Relaxed structures: Cu2ZnGeSe4

Biaxial strain was applied to Cu2ZnGeSe4 in the (100) plane. Positive strain is tensile. The atoms and the rest of the lattice relaxed, so that the only stress is the imposed one.

Cu2ZnGeSe4 (Pmn21), relaxed in vdW-DF2 (VASP):
{"group": "Pmn2_1", "cell": {"a": 8.226, "b": 7.141, "c": 6.81}, "sites": [["Cu", "4b", 0.2491, 0.8282, 0.0003], ["Ge", "2a", 0, 0.3358, 0.0068], ["Se", "2a", 0, 0.3213, 0.6348], ["Se", "2a", 0, 0.6677, 0.1292], ["Se", "4b", 0.2467, 0.1602, 0.1323], ["Zn", "2a", 0, 0.657, 0.5081]]}

Cu2ZnGeSe4 (Pmn21), -1.6% biaxial strain in the (100) plane, relaxed in r2SCAN (VASP):
{"group": "Pmn2_1", "cell": {"a": 7.957, "b": 6.725, "c": 6.399}, "sites": [["Cu", "4b", 0.2492, 0.8263, 0.0022], ["Ge", "2a", 0, 0.3346, 0.008], ["Se", "2a", 0, 0.3175, 0.6348], ["Se", "2a", 0, 0.6695, 0.1264], ["Se", "4b", 0.2454, 0.1623, 0.1311], ["Zn", "2a", 0, 0.6576, 0.5086]]}

Cu2ZnGeSe4 (Pmn21), -1.6% biaxial strain in the (100) plane, relaxed in PBEsol (VASP):
{"group": "Pmn2_1", "cell": {"a": 7.939, "b": 6.675, "c": 6.364}, "sites": [["Cu", "4b", 0.2491, 0.8262, 0.0023], ["Ge", "2a", 0, 0.3351, 0.0082], ["Se", "2a", 0, 0.3148, 0.6316], ["Se", "2a", 0, 0.6742, 0.1265], ["Se", "4b", 0.247, 0.1611, 0.1322], ["Zn", "2a", 0, 0.657, 0.5089]]}

Cu2ZnGeSe4 (Pmn21), -1.6% biaxial strain in the (100) plane, relaxed in vdW-DF2 (VASP):
{"group": "Pmn2_1", "cell": {"a": 8.334, "b": 7.027, "c": 6.702}, "sites": [["Cu", "4b", 0.2494, 0.8276, 0.0025], ["Ge", "2a", 0, 0.3364, 0.0074], ["Se", "2a", 0, 0.3172, 0.6328], ["Se", "2a", 0, 0.673, 0.1272], ["Se", "4b", 0.2463, 0.1633, 0.132], ["Zn", "2a", 0, 0.6569, 0.508]]}

Cu2ZnGeSe4 (Pmn21), -0.8% biaxial strain in the (100) plane, relaxed in r2SCAN (VASP):
{"group": "Pmn2_1", "cell": {"a": 7.9, "b": 6.779, "c": 6.451}, "sites": [["Cu", "4b", 0.2488, 0.8276, 0.0012], ["Ge", "2a", 0, 0.3344, 0.0075], ["Se", "2a", 0, 0.3188, 0.636], ["Se", "2a", 0, 0.6669, 0.1274], ["Se", "4b", 0.2458, 0.1612, 0.1315], ["Zn", "2a", 0, 0.6565, 0.5081]]}

Cu2ZnGeSe4 (Pmn21), -0.8% biaxial strain in the (100) plane, relaxed in PBEsol (VASP):
{"group": "Pmn2_1", "cell": {"a": 7.878, "b": 6.729, "c": 6.416}, "sites": [["Cu", "4b", 0.249, 0.8269, 0.0012], ["Ge", "2a", 0, 0.3346, 0.0078], ["Se", "2a", 0, 0.3171, 0.6328], ["Se", "2a", 0, 0.6713, 0.1274], ["Se", "4b", 0.2473, 0.1593, 0.1328], ["Zn", "2a", 0, 0.6571, 0.5085]]}

Cu2ZnGeSe4 (Pmn21), -0.8% biaxial strain in the (100) plane, relaxed in vdW-DF2 (VASP):
{"group": "Pmn2_1", "cell": {"a": 8.278, "b": 7.085, "c": 6.756}, "sites": [["Cu", "4b", 0.2493, 0.8277, 0.0013], ["Ge", "2a", 0, 0.3361, 0.0071], ["Se", "2a", 0, 0.3195, 0.6338], ["Se", "2a", 0, 0.6702, 0.1283], ["Se", "4b", 0.2464, 0.1615, 0.1322], ["Zn", "2a", 0, 0.6572, 0.5082]]}

Cu2ZnGeSe4 (Pmn21), +0.8% biaxial strain in the (100) plane, relaxed in r2SCAN (VASP):
{"group": "Pmn2_1", "cell": {"a": 7.792, "b": 6.889, "c": 6.555}, "sites": [["Cu", "4b", 0.2482, 0.8294, 0.9987], ["Ge", "2a", 0, 0.3342, 0.0068], ["Se", "2a", 0, 0.3219, 0.6383], ["Se", "2a", 0, 0.6619, 0.1294], ["Se", "4b", 0.2464, 0.1588, 0.1318], ["Zn", "2a", 0, 0.6552, 0.5085]]}

Cu2ZnGeSe4 (Pmn21), +0.8% biaxial strain in the (100) plane, relaxed in PBEsol (VASP):
{"group": "Pmn2_1", "cell": {"a": 7.767, "b": 6.838, "c": 6.52}, "sites": [["Cu", "4b", 0.2488, 0.8289, 0.9992], ["Ge", "2a", 0, 0.3344, 0.0071], ["Se", "2a", 0, 0.3208, 0.635], ["Se", "2a", 0, 0.6665, 0.1289], ["Se", "4b", 0.2478, 0.1567, 0.1336], ["Zn", "2a", 0, 0.6563, 0.5077]]}

Cu2ZnGeSe4 (Pmn21), +0.8% biaxial strain in the (100) plane, relaxed in vdW-DF2 (VASP):
{"group": "Pmn2_1", "cell": {"a": 8.178, "b": 7.199, "c": 6.865}, "sites": [["Cu", "4b", 0.2491, 0.8286, 0.9993], ["Ge", "2a", 0, 0.3355, 0.0068], ["Se", "2a", 0, 0.3229, 0.6358], ["Se", "2a", 0, 0.6654, 0.13], ["Se", "4b", 0.2469, 0.159, 0.1324], ["Zn", "2a", 0, 0.6567, 0.5082]]}

Cu2ZnGeSe4 (Pmn21), +1.6% biaxial strain in the (100) plane, relaxed in r2SCAN (VASP):
{"group": "Pmn2_1", "cell": {"a": 7.746, "b": 6.943, "c": 6.607}, "sites": [["Cu", "4b", 0.2478, 0.8298, 0.9979], ["Ge", "2a", 0, 0.3338, 0.0063], ["Se", "2a", 0, 0.3234, 0.6393], ["Se", "2a", 0, 0.6593, 0.1303], ["Se", "4b", 0.2466, 0.1576, 0.1319], ["Zn", "2a", 0, 0.6551, 0.5088]]}

Cu2ZnGeSe4 (Pmn21), +1.6% biaxial strain in the (100) plane, relaxed in PBEsol (VASP):
{"group": "Pmn2_1", "cell": {"a": 7.717, "b": 6.892, "c": 6.571}, "sites": [["Cu", "4b", 0.2487, 0.83, 0.9984], ["Ge", "2a", 0, 0.3344, 0.0067], ["Se", "2a", 0, 0.3222, 0.636], ["Se", "2a", 0, 0.6644, 0.1296], ["Se", "4b", 0.248, 0.1557, 0.1339], ["Zn", "2a", 0, 0.6558, 0.5075]]}

Cu2ZnGeSe4 (Pmn21), +1.6% biaxial strain in the (100) plane, relaxed in vdW-DF2 (VASP):
{"group": "Pmn2_1", "cell": {"a": 8.132, "b": 7.256, "c": 6.919}, "sites": [["Cu", "4b", 0.2489, 0.8286, 0.9982], ["Ge", "2a", 0, 0.3352, 0.0068], ["Se", "2a", 0, 0.3243, 0.6369], ["Se", "2a", 0, 0.6631, 0.1309], ["Se", "4b", 0.2471, 0.1578, 0.1324], ["Zn", "2a", 0, 0.6562, 0.5085]]}

Cu2ZnGeSe4 (Pmn21), +1.6% biaxial strain in the (100) plane, other dimensions held, relaxed in r2SCAN (VASP):
{"group": "Pmn2_1", "cell": {"a": 7.846, "b": 6.943, "c": 6.607}, "sites": [["Cu", "4b", 0.2485, 0.8298, 0.9992], ["Ge", "2a", 0, 0.3342, 0.0064], ["Se", "2a", 0, 0.3223, 0.6386], ["Se", "2a", 0, 0.6612, 0.1289], ["Se", "4b", 0.2459, 0.1594, 0.1318], ["Zn", "2a", 0, 0.6554, 0.5084]]}

Cu2ZnGeSe4 (Pmn21), +1.6% biaxial strain in the (100) plane, other dimensions held, relaxed in PBEsol (VASP):
{"group": "Pmn2_1", "cell": {"a": 7.821, "b": 6.892, "c": 6.571}, "sites": [["Cu", "4b", 0.2489, 0.8293, 0.9996], ["Ge", "2a", 0, 0.3346, 0.0068], ["Se", "2a", 0, 0.3209, 0.6351], ["Se", "2a", 0, 0.6662, 0.1284], ["Se", "4b", 0.2473, 0.1572, 0.1336], ["Zn", "2a", 0, 0.6563, 0.5076]]}

Cu2ZnGeSe4 (Pmn21), +1.6% biaxial strain in the (100) plane, other dimensions held, relaxed in vdW-DF2 (VASP):
{"group": "Pmn2_1", "cell": {"a": 8.226, "b": 7.256, "c": 6.919}, "sites": [["Cu", "4b", 0.2492, 0.828, 0.9996], ["Ge", "2a", 0, 0.335, 0.0066], ["Se", "2a", 0, 0.3237, 0.636], ["Se", "2a", 0, 0.6644, 0.1297], ["Se", "4b", 0.2466, 0.1588, 0.1324], ["Zn", "2a", 0, 0.6573, 0.508]]}
